Crystal record: LiLuOS (P4/nmm)

This crystal was derived from LiLaOS (P4/nmm) by replacing La by Lu.

r2SCAN: meta-GGA DFT (VASP), gave the structure
HSE06: hybrid DFT (VASP), at the r2SCAN geometry
PBEsol: plane-wave DFT (VASP), relaxed for itself

Computing times, on virtual CPUs of a shared Intel Xeon server
Method | k-points | One run
r2SCAN (VASP) | 7×7×3 | 3.8 min on 1 CPU
PBEsol (VASP) | 7×7×3 | 69 s on 1 CPU
r2SCAN+rVV10 (VASP) | 7×7×3 | 3.6 min on 1 CPU
mTASK (VASP) | 7×7×3 | 4 min on 1 CPU
HSE06 (VASP) | 4×4×2 | 2.2 min on 16 CPUs
HSEsol (VASP) | 4×4×2 | 2.3 min on 16 CPUs
HSE06+BSE (VASP) | 7×7×3 | 12 min on 16 CPUs
One run is the wall time to compute the 8-atom cell from scratch, at fixed geometry with those k-points, plus any analysis of its bands, orbitals and charges, which differs between methods. The time of a method with +BSE in its name includes its semilocal bands and screening, but not the run whose gap it borrows.

The formation energy's elemental references include the S8 molecule. For the thermal conductivity, force constants were fitted to randomly displaced supercells, with k-meshes of their own, for the phonons' Boltzmann equation with three-phonon, four-phonon and isotope scattering. The crystal is perfect, ordered and at its 0 K volume, and conduction and scattering by electrons are left out. With r2SCAN or PBEsol, half of about 90 measured crystals came within a fifth and nine in ten within a factor of 2, not counting the softest and most anharmonic, for which no value is given. Where no program gave Born charges under r2SCAN, PBEsol's were used, which in eleven tests changed a value by up to 4%. A learned potential lacks long-range dipole forces, and is typically 10 to 25% from DFT.

Property | r2SCAN | HSE06 | PBEsol
Band gap (eV) | 3.45 | 3.95 | 2.74
Formation energy (eV/atom) | −2.671 | n/a | −2.446
Volume per atom (Å³) | 15.01 | n/a | 14.67
Mean lattice thermal conductivity at 300 K (W/(m K)) | 8.56 | n/a | 7.78

In r2SCAN the gap is direct; the valence edge is mainly S p and O p; the conduction edge is mainly Lu d and Lu s. mTASK in the program VASP disagrees on the band gap, giving 4.98 eV. Excitons were added by the Bethe-Salpeter equation (HSE06+BSE, in VASP), on PBEsol bands moved rigidly to the gap of HSE06. The equation's k-mesh and limited bands can put its refractive index 5% off, or 10% near the absorption edge. HSE06's gap is often 1 to 3 eV too narrow in a wide-gap crystal, and about 1 eV in a thin film, which puts the excitons too low by as much, and an index up to 15% too high. In HSE06+BSE, the mean refractive index at 589 nm is 2.46.

At 0 K, PBEsol finds no imaginary vibration at the zone centre.

The crystal is tetragonal (P4/nmm). Its primitive cell in POSCAR format:
LiLuOS
1.0
3.7622 0 0
0 3.7622 0
0 0 8.4829
Li O S Lu
2 2 2 2
Direct
0 0 0
0.5 0.5 0
0 0 0.5
0.5 0.5 0.5
0.5 0 0.8247
0 0.5 0.1753
0.5 0 0.3692
0 0.5 0.6308